Relaxed structures: Mo2SSe2Te

The S and Se atoms of Mo2SSe2Te were arranged in different patterns on the sites that they share. All patterns used one cell of 12 atoms with 6 of these sites, and the atoms and the lattice relaxed.

Mo2SSe2Te (P3m1), P3m1 order with 31% unlike pairs, relaxed in r2SCAN+D3(BJ) (VASP):
{"group": "P3m1", "cell": {"a": 3.322, "c": 13.126}, "sites": [["Mo", "1b", "1/3", "2/3", 0.2641], ["Mo", "1c", "2/3", "1/3", 0.7381], ["S", "1b", "1/3", "2/3", 0.6243], ["Se", "1b", "1/3", "2/3", 0.8648], ["Se", "1c", "2/3", "1/3", 0.3887], ["Te", "1c", "2/3", "1/3", 0.1199]]}

Mo2SSe2Te (P3m1), P3m1 order with 31% unlike pairs, relaxed in PBE+D3(BJ) (GPAW):
{"group": "P3m1", "cell": {"a": 3.293, "c": 12.796}, "sites": [["Mo", "1b", "1/3", "2/3", 0.7371], ["Mo", "1c", "2/3", "1/3", 0.2609], ["S", "1b", "1/3", "2/3", 0.3786], ["Se", "1b", "1/3", "2/3", 0.1295], ["Se", "1c", "2/3", "1/3", 0.6079], ["Te", "1c", "2/3", "1/3", 0.8861]]}

Mo2SSe2Te (P3m1), P3m1 order with 27% unlike pairs, relaxed in r2SCAN+D3(BJ) (VASP):
{"group": "P3m1", "cell": {"a": 3.323, "c": 26.229}, "sites": [["Mo", "1b", "1/3", "2/3", 0.1329], ["Mo", "1b", "1/3", "2/3", 0.6335], ["Mo", "1c", "2/3", "1/3", 0.3697], ["Mo", "1c", "2/3", "1/3", 0.8705], ["S", "1b", "1/3", "2/3", 0.3127], ["S", "1c", "2/3", "1/3", 0.6897], ["Se", "1b", "1/3", "2/3", 0.4331], ["Se", "1b", "1/3", "2/3", 0.8075], ["Se", "1b", "1/3", "2/3", 0.9334], ["Se", "1c", "2/3", "1/3", 0.1952], ["Te", "1c", "2/3", "1/3", 0.0607], ["Te", "1c", "2/3", "1/3", 0.561]]}

Mo2SSe2Te (P3m1), P3m1 order with 27% unlike pairs, relaxed in PBE+D3(BJ) (GPAW):
{"group": "P3m1", "cell": {"a": 3.294, "c": 25.574}, "sites": [["Mo", "1b", "1/3", "2/3", 0.1324], ["Mo", "1b", "1/3", "2/3", 0.633], ["Mo", "1c", "2/3", "1/3", 0.3702], ["Mo", "1c", "2/3", "1/3", 0.8711], ["S", "1b", "1/3", "2/3", 0.3113], ["S", "1c", "2/3", "1/3", 0.6912], ["Se", "1b", "1/3", "2/3", 0.4359], ["Se", "1b", "1/3", "2/3", 0.8059], ["Se", "1b", "1/3", "2/3", 0.9363], ["Se", "1c", "2/3", "1/3", 0.1969], ["Te", "1c", "2/3", "1/3", 0.0578], ["Te", "1c", "2/3", "1/3", 0.5581]]}

Mo2SSe2Te (P3m1), P3m1 order with 23% unlike pairs, relaxed in r2SCAN+D3(BJ) (VASP):
{"group": "P3m1", "cell": {"a": 3.324, "c": 13.087}, "sites": [["Mo", "1b", "1/3", "2/3", 0.7425], ["Mo", "1c", "2/3", "1/3", 0.2686], ["S", "1b", "1/3", "2/3", 0.3811], ["Se", "1c", "2/3", "1/3", 0.6162], ["Se", "1c", "2/3", "1/3", 0.8684], ["Te", "1b", "1/3", "2/3", 0.1232]]}

Mo2SSe2Te (P3m1), P3m1 order with 23% unlike pairs, relaxed in PBE+D3(BJ) (GPAW):
{"group": "P3m1", "cell": {"a": 3.294, "c": 12.765}, "sites": [["Mo", "1a", 0, 0, 0.7437], ["Mo", "1c", "2/3", "1/3", 0.2678], ["S", "1a", 0, 0, 0.3841], ["Se", "1c", "2/3", "1/3", 0.6128], ["Se", "1c", "2/3", "1/3", 0.8741], ["Te", "1a", 0, 0, 0.1175]]}

Mo2SSe2Te (P3m1), P3m1 order with 4% unlike pairs, relaxed in r2SCAN+D3(BJ) (VASP):
{"group": "P3m1", "cell": {"a": 3.323, "c": 26.238}, "sites": [["Mo", "1b", "1/3", "2/3", 0.1376], ["Mo", "1b", "1/3", "2/3", 0.6287], ["Mo", "1c", "2/3", "1/3", 0.3657], ["Mo", "1c", "2/3", "1/3", 0.8746], ["S", "1b", "1/3", "2/3", 0.3087], ["S", "1c", "2/3", "1/3", 0.1937], ["Se", "1b", "1/3", "2/3", 0.429], ["Se", "1b", "1/3", "2/3", 0.8117], ["Se", "1b", "1/3", "2/3", 0.9375], ["Se", "1c", "2/3", "1/3", 0.6911], ["Te", "1c", "2/3", "1/3", 0.0651], ["Te", "1c", "2/3", "1/3", 0.5566]]}

Mo2SSe2Te (P3m1), P3m1 order with 4% unlike pairs, relaxed in PBE+D3(BJ) (GPAW):
{"group": "P3m1", "cell": {"a": 3.294, "c": 25.588}, "sites": [["Mo", "1b", "1/3", "2/3", 0.1369], ["Mo", "1b", "1/3", "2/3", 0.6284], ["Mo", "1c", "2/3", "1/3", 0.3664], ["Mo", "1c", "2/3", "1/3", 0.875], ["S", "1b", "1/3", "2/3", 0.3075], ["S", "1c", "2/3", "1/3", 0.195], ["Se", "1b", "1/3", "2/3", 0.432], ["Se", "1b", "1/3", "2/3", 0.8098], ["Se", "1b", "1/3", "2/3", 0.9402], ["Se", "1c", "2/3", "1/3", 0.693], ["Te", "1c", "2/3", "1/3", 0.0619], ["Te", "1c", "2/3", "1/3", 0.5538]]}
